Relaxed structures: Zr3TiS8

Hydrostatic pressure was applied to Zr3TiS8. The atoms and the lattice relaxed at each pressure.

Zr3TiS8 (R-3m), relaxed in optB88-vdW (CP2K):
{"group": "R-3m", "cell": {"a": 7.242, "c": 17.831}, "sites": [["S", "6c", 0, 0, 0.2498], ["S", "18h", 0.013, 0.5065, 0.2474], ["Ti", "3b", 0, 0, 0.5], ["Zr", "9d", 0, 0.5, 0.5]]}

Zr3TiS8 (R-3m), at 2 GPa, relaxed in r2SCAN+D3(BJ) (our DFT code):
{"group": "R-3m", "cell": {"a": 7.17, "c": 17.208}, "sites": [["S", "6c", 0, 0, 0.2516], ["S", "18h", 0.0134, 0.5067, 0.2492], ["Ti", "3b", 0, 0, 0.5], ["Zr", "9d", 0, 0.5, 0.5]]}

Zr3TiS8 (R-3m), at 2 GPa, relaxed in rVV10 (our DFT code):
{"group": "R-3m", "cell": {"a": 7.232, "c": 17.25}, "sites": [["S", "6c", 0, 0, 0.2524], ["S", "18h", 0.0131, 0.5065, 0.2501], ["Ti", "3b", 0, 0, 0.5], ["Zr", "9d", 0, 0.5, 0.5]]}

Zr3TiS8 (R-3m), at 2 GPa, relaxed in r2SCAN+rVV10 (our DFT code):
{"group": "R-3m", "cell": {"a": 7.177, "c": 17.268}, "sites": [["S", "6c", 0, 0, 0.2514], ["S", "18h", 0.0134, 0.5067, 0.2491], ["Ti", "3b", 0, 0, 0.5], ["Zr", "9d", 0, 0.5, 0.5]]}

Zr3TiS8 (R-3m), at 4 GPa, relaxed in r2SCAN+D3(BJ) (our DFT code):
{"group": "R-3m", "cell": {"a": 7.119, "c": 16.842}, "sites": [["S", "6c", 0, 0, 0.2535], ["S", "18h", 0.0135, 0.5068, 0.2512], ["Ti", "3b", 0, 0, 0.5], ["Zr", "9d", 0, 0.5, 0.5]]}

Zr3TiS8 (R-3m), at 4 GPa, relaxed in rVV10 (our DFT code):
{"group": "R-3m", "cell": {"a": 7.178, "c": 16.899}, "sites": [["S", "6c", 0, 0, 0.2543], ["S", "18h", 0.0132, 0.5066, 0.252], ["Ti", "3b", 0, 0, 0.5], ["Zr", "9d", 0, 0.5, 0.5]]}

Zr3TiS8 (R-3m), at 4 GPa, relaxed in r2SCAN+rVV10 (our DFT code):
{"group": "R-3m", "cell": {"a": 7.127, "c": 16.891}, "sites": [["S", "6c", 0, 0, 0.2534], ["S", "18h", 0.0135, 0.5067, 0.2511], ["Ti", "3b", 0, 0, 0.5], ["Zr", "9d", 0, 0.5, 0.5]]}

Zr3TiS8 (R-3m), at 8 GPa, relaxed in r2SCAN+D3(BJ) (our DFT code):
{"group": "R-3m", "cell": {"a": 7.03, "c": 16.358}, "sites": [["S", "6c", 0, 0, 0.2563], ["S", "18h", 0.0137, 0.5068, 0.254], ["Ti", "3b", 0, 0, 0.5], ["Zr", "9d", 0, 0.5, 0.5]]}

Zr3TiS8 (R-3m), at 8 GPa, relaxed in rVV10 (our DFT code):
{"group": "R-3m", "cell": {"a": 7.083, "c": 16.423}, "sites": [["S", "6c", 0, 0, 0.2571], ["S", "18h", 0.0134, 0.5067, 0.2548], ["Ti", "3b", 0, 0, 0.5], ["Zr", "9d", 0, 0.5, 0.5]]}

Zr3TiS8 (R-3m), at 8 GPa, relaxed in r2SCAN+rVV10 (our DFT code):
{"group": "R-3m", "cell": {"a": 7.039, "c": 16.4}, "sites": [["S", "6c", 0, 0, 0.2562], ["S", "18h", 0.0137, 0.5068, 0.2539], ["Ti", "3b", 0, 0, 0.5], ["Zr", "9d", 0, 0.5, 0.5]]}

Zr3TiS8 (R-3m), at 8 GPa, relaxed in optB88-vdW (CP2K):
{"group": "R-3m", "cell": {"a": 7.044, "c": 16.429}, "sites": [["S", "6c", 0, 0, 0.2573], ["S", "18h", 0.0134, 0.5067, 0.2549], ["Ti", "3b", 0, 0, 0.5], ["Zr", "9d", 0, 0.5, 0.5]]}
